Relaxed structures: ThPd2H2

Films of ThPd2H2 with (11-20) faces were cut to different thicknesses. Each has the bulk's composition, and bare surfaces. The in-plane lattice was held at the bulk's, and all atoms relaxed.

ThPd2H2 (P6/mmm), relaxed in r2SCAN:
{"group": "P6/mmm", "cell": {"a": 4.651, "c": 3.622}, "sites": [["H", "2c", "1/3", "2/3", 0], ["Pd", "2d", "1/3", "2/3", 0.5], ["Th", "1a", 0, 0, 0]]}

The (11-20) surface of ThPd2H2 (P6/mmm), 4.6 Å film, relaxed in r2SCAN:
10
Lattice="8.0615 0 0 0 3.6171 0 0 0 15.2988" pbc="T T F"
H 1.656 0 6.101
H 6.406 0 6.101
Pd 1.592 1.809 6.257
Pd 6.469 1.809 6.257
Th 4.031 0 7.282
Th 0 0 8.017
Pd 2.438 1.809 9.042
Pd 5.623 1.809 9.042
H 2.375 0 9.198
H 5.686 0 9.198

The (11-20) surface of ThPd2H2 (P6/mmm), 4.6 Å film, relaxed in PBEsol:
10
Lattice="7.9847 0 0 0 3.5857 0 0 0 15.2988" pbc="T T F"
H 1.604 0 6.094
H 6.381 0 6.094
Pd 1.548 1.793 6.294
Pd 6.436 1.793 6.294
Th 3.992 0 7.256
Th 0 0 8.043
Pd 2.444 1.793 9.005
Pd 5.541 1.793 9.005
H 2.388 0 9.205
H 5.596 0 9.205

The (11-20) surface of ThPd2H2 (P6/mmm), 6.9 Å film, relaxed in r2SCAN:
15
Lattice="8.0615 0 0 0 3.6171 0 0 0 17.5975" pbc="T T F"
H 1.443 0 6.32
H 6.618 0 6.32
Pd 1.444 1.809 6.361
Pd 6.617 1.809 6.361
Th 4.031 0 6.76
Th 0 0 8.799
H 2.609 0 8.799
H 5.452 0 8.799
Pd 2.652 1.809 8.799
Pd 5.41 1.809 8.799
Th 4.031 0 10.837
Pd 1.444 1.809 11.237
Pd 6.617 1.809 11.237
H 1.443 0 11.277
H 6.618 0 11.277

The (11-20) surface of ThPd2H2 (P6/mmm), 6.9 Å film, relaxed in PBEsol:
15
Lattice="7.9847 0 0 0 3.5857 0 0 0 17.5975" pbc="T T F"
H 1.405 0 6.37
H 6.58 0 6.37
Pd 1.415 1.793 6.409
Pd 6.569 1.793 6.409
Th 3.992 0 6.779
Th 0 0 8.799
H 2.568 0 8.799
H 5.417 0 8.799
Pd 2.64 1.793 8.799
Pd 5.344 1.793 8.799
Th 3.992 0 10.819
H 1.405 0 11.228
H 6.58 0 11.228
Pd 1.415 1.793 11.188
Pd 6.569 1.793 11.188

The (11-20) surface of ThPd2H2 (P6/mmm), 9.2 Å film, relaxed in r2SCAN:
20
Lattice="8.0615 0 0 0 3.6171 0 0 0 19.8963" pbc="T T F"
H 1.444 0 6.287
H 6.618 0 6.287
Pd 1.445 1.809 6.336
Pd 6.617 1.809 6.336
Th 4.031 0 6.876
Th 0 0 8.573
Pd 2.662 1.809 8.783
Pd 5.4 1.809 8.783
H 2.653 0 8.922
H 5.408 0 8.922
H 1.378 0 10.974
H 6.684 0 10.974
Pd 1.369 1.809 11.113
Pd 6.693 1.809 11.113
Th 4.031 0 11.324
Th 0 0 13.02
H 2.587 0 13.609
H 5.475 0 13.609
Pd 2.586 1.809 13.561
Pd 5.475 1.809 13.561

The (11-20) surface of ThPd2H2 (P6/mmm), 9.2 Å film, relaxed in PBEsol:
20
Lattice="7.9847 0 0 0 3.5857 0 0 0 19.8963" pbc="T T F"
H 1.411 0 6.327
H 6.574 0 6.327
Pd 1.42 1.793 6.386
Pd 6.565 1.793 6.386
Th 3.992 0 6.911
Th 0 0 8.585
Pd 2.639 1.793 8.795
Pd 5.345 1.793 8.795
H 2.627 0 8.963
H 5.357 0 8.963
H 1.365 0 10.933
H 6.62 0 10.933
Pd 1.353 1.793 11.102
Pd 6.632 1.793 11.102
Th 3.992 0 11.311
Th 0 0 12.986
Pd 2.573 1.793 13.51
Pd 5.412 1.793 13.51
H 2.581 0 13.569
H 5.403 0 13.569
